Relaxed structures: Cu2MnSiSe4

In Cu2MnSiSe4, one Si atom in 4 was replaced by B or Sb. All runs used one cell of 32 atoms, in which the atoms and the lattice relaxed.

B substituting for Si in Cu2MnSiSe4 (I-42m), 1 in 4, spin-polarized, relaxed in r2SCAN:
{"group": "I-4m2", "cell": {"a": 7.904, "c": 21.61}, "sites": [["B", "2b", 0, 0, 0.5], ["Cu", "16j", 0.241, 0.2476, 0.6215], ["Mn", "4e", 0, 0, 0.2484], ["Mn", "4f", 0, 0.5, 0.5039], ["Se", "8i", 0, 0.2142, 0.5569], ["Se", "8i", 0, 0.2335, 0.0633], ["Se", "8i", 0, 0.2666, 0.3139], ["Se", "8i", 0, 0.2702, 0.8156], ["Si", "2a", 0, 0, 0], ["Si", "2c", 0, 0.5, 0.25], ["Si", "2d", 0, 0.5, 0.75]]}

B substituting for Si in Cu2MnSiSe4 (I-42m), 1 in 4, spin-polarized, relaxed in PBEsol:
{"group": "I-4m2", "cell": {"a": 7.816, "c": 21.373}, "sites": [["B", "2b", 0, 0, 0.5], ["Cu", "16j", 0.2416, 0.248, 0.6215], ["Mn", "4e", 0, 0, 0.2482], ["Mn", "4f", 0, 0.5, 0.5046], ["Se", "8i", 0, 0.2164, 0.5566], ["Se", "8i", 0, 0.2389, 0.0631], ["Se", "8i", 0, 0.262, 0.3142], ["Se", "8i", 0, 0.2659, 0.8161], ["Si", "2a", 0, 0, 0], ["Si", "2c", 0, 0.5, 0.25], ["Si", "2d", 0, 0.5, 0.75]]}

B substituting for Si in Cu2MnSiSe4 (I-42m), 1 in 4, spin-polarized, relaxed in r2SCAN+rVV10:
{"group": "I-4m2", "cell": {"a": 7.873, "c": 21.479}, "sites": [["B", "2b", 0, 0, 0.5], ["Cu", "16j", 0.241, 0.2477, 0.6215], ["Mn", "4e", 0, 0, 0.2483], ["Mn", "4f", 0, 0.5, 0.5041], ["Se", "8i", 0, 0.2144, 0.557], ["Se", "8i", 0, 0.2342, 0.0634], ["Se", "8i", 0, 0.2661, 0.3141], ["Se", "8i", 0, 0.2697, 0.8158], ["Si", "2a", 0, 0, 0], ["Si", "2c", 0, 0.5, 0.25], ["Si", "2d", 0, 0.5, 0.75]]}

Sb substituting for Si in Cu2MnSiSe4 (I-42m), 1 in 4, spin-polarized, relaxed in r2SCAN:
{"group": "I-4m2", "cell": {"a": 8.026, "c": 22.116}, "sites": [["Cu", "16j", 0.2428, 0.2434, 0.1278], ["Mn", "4e", 0, 0, 0.2563], ["Mn", "4f", 0, 0.5, 0.5018], ["Sb", "2b", 0, 0, 0.5], ["Se", "8i", 0, 0.2314, 0.0626], ["Se", "8i", 0, 0.2606, 0.5736], ["Se", "8i", 0, 0.262, 0.8089], ["Se", "8i", 0, 0.2741, 0.3147], ["Si", "2a", 0, 0, 0], ["Si", "2c", 0, 0.5, 0.25], ["Si", "2d", 0, 0.5, 0.75]]}

Sb substituting for Si in Cu2MnSiSe4 (I-42m), 1 in 4, spin-polarized, relaxed in PBEsol:
{"group": "I-4m2", "cell": {"a": 7.942, "c": 21.84}, "sites": [["Cu", "16j", 0.2434, 0.2441, 0.1275], ["Mn", "4e", 0, 0, 0.2559], ["Mn", "4f", 0, 0.5, 0.5008], ["Sb", "2b", 0, 0, 0.5], ["Se", "8i", 0, 0.2354, 0.0631], ["Se", "8i", 0, 0.2579, 0.8094], ["Se", "8i", 0, 0.2668, 0.5728], ["Se", "8i", 0, 0.2695, 0.3152], ["Si", "2a", 0, 0, 0], ["Si", "2c", 0, 0.5, 0.25], ["Si", "2d", 0, 0.5, 0.75]]}

Sb substituting for Si in Cu2MnSiSe4 (I-42m), 1 in 4, spin-polarized, relaxed in r2SCAN+rVV10:
{"group": "I-4m2", "cell": {"a": 7.994, "c": 21.979}, "sites": [["Cu", "16j", 0.2426, 0.2434, 0.1278], ["Mn", "4e", 0, 0, 0.2567], ["Mn", "4f", 0, 0.5, 0.5015], ["Sb", "2b", 0, 0, 0.5], ["Se", "8i", 0, 0.2318, 0.0628], ["Se", "8i", 0, 0.2612, 0.5737], ["Se", "8i", 0, 0.2612, 0.8089], ["Se", "8i", 0, 0.2738, 0.315], ["Si", "2a", 0, 0, 0], ["Si", "2c", 0, 0.5, 0.25], ["Si", "2d", 0, 0.5, 0.75]]}
